PdFe5 (P-6m2)

PdFe5 was derived from PdNi5 (P-6m2; itself made from Ni by substitution) by replacing Ni by Fe.

Method
We optimised the atoms and lattice with plane-wave PBE in VASP, keeping the symmetry. We then ran r2SCAN (VASP) and all-electron LDA (VWN) (FLEUR) on the result. For comparison we relaxed it with the machine-learned potential SevenNet-l3i5.

Computing times, on virtual CPUs of a shared server
Method | k-points | One run
PBE (VASP) | 17×17×3 | not given
LDA (VWN) (FLEUR) | 17×17×3 | 22 min on 8 CPUs
r2SCAN (VASP) | 17×17×3 | not given
SevenNet-l3i5 | n/a | under 1 s on 1 CPU
One run is the wall time to compute the 6-atom cell from scratch, at fixed geometry with those k-points, plus any analysis of its bands, orbitals and charges, which differs between methods.

The density of states is a broadened average over interpolated bands, and can be 20% or more from the value at the Fermi level itself. The spins were started parallel, and another order may lie lower.

Structure
The crystal is hexagonal (P-6m2). Its primitive cell in POSCAR format:
PdFe5
1.0
2.557 0 0
-1.2785 2.2145 0
0 0 12.247
Fe Pd
5 1
Direct
0.3333 0.6667 0
0.6667 0.3333 0.1559
0.3333 0.6667 0.3156
0.3333 0.6667 0.6844
0.6667 0.3333 0.8441
0.6667 0.3333 0.5

Properties
Property | Method and value
Formation energy (eV/atom) | SevenNet-l3i5 gives 0.014
Spin moment per atom (μB) | r2SCAN gives 2.31, LDA (VWN) gives 0.49
Volume per atom (Å³) | SevenNet-l3i5 gives 11.83
Bulk modulus (GPa) | SevenNet-l3i5 gives 164
Density of states at E_F (states/eV per atom) | r2SCAN gives 0.97, LDA (VWN) gives 1.48

The force field EAM disagrees on the bulk modulus, giving 117 GPa. PBEsol in the program GPAW has no result, as it didn't converge within the allowed steps.

Stability
At 0 K, SevenNet-l3i5 finds no imaginary vibration at the zone centre. In PBE it is unstable against its elements.